Relaxed structures: TiZn3

In TiZn3, every Ti atom was replaced by Nb, Sb, Hf or Ta. Each began in the structure of TiZn3, and the atoms and the lattice relaxed within its symmetry.

SbZn3 (Pm-3m), unstable to distortion according to a learned potential, relaxed in PBEsol (VASP):
{"group": "Pm-3m", "cell": {"a": 4.154}, "sites": [["Sb", "1a", 0, 0, 0], ["Zn", "3c", 0, 0.5, 0.5]]}

SbZn3 (Pm-3m), held on the lattice of TiZn3, relaxed in PBEsol (VASP):
{"group": "Pm-3m", "cell": {"a": 3.856}, "sites": [["Sb", "1a", 0, 0, 0], ["Zn", "3c", 0, 0.5, 0.5]]}
